Relaxed structures: SnSiGe2

In SnSiGe2, every Si atom was replaced by V, Hf or Pb. Each began in the structure of SnSiGe2, and the atoms and the lattice relaxed within its symmetry.

SnVGe2 (P-4m2), spin-polarized, unstable to distortion according to a learned potential, relaxed in PBEsol (GPAW):
{"group": "P-4m2", "cell": {"a": 4.225, "c": 5.675}, "sites": [["Ge", "2g", 0, 0.5, 0.7907], ["Sn", "1c", 0.5, 0.5, 0.5], ["V", "1a", 0, 0, 0]]}

SnHfGe2 (P-4m2), relaxed in PBEsol (GPAW):
{"group": "P-4m2", "cell": {"a": 4.31, "c": 6.143}, "sites": [["Ge", "2g", 0, 0.5, 0.754], ["Hf", "1a", 0, 0, 0], ["Sn", "1c", 0.5, 0.5, 0.5]]}

SnVGe2 (P-4m2), held on the lattice of SnSiGe2, spin-polarized, relaxed in PBEsol (GPAW):
{"group": "P-4m2", "cell": {"a": 4.113, "c": 5.847}, "sites": [["Ge", "2g", 0, 0.5, 0.785], ["Sn", "1c", 0.5, 0.5, 0.5], ["V", "1a", 0, 0, 0]]}
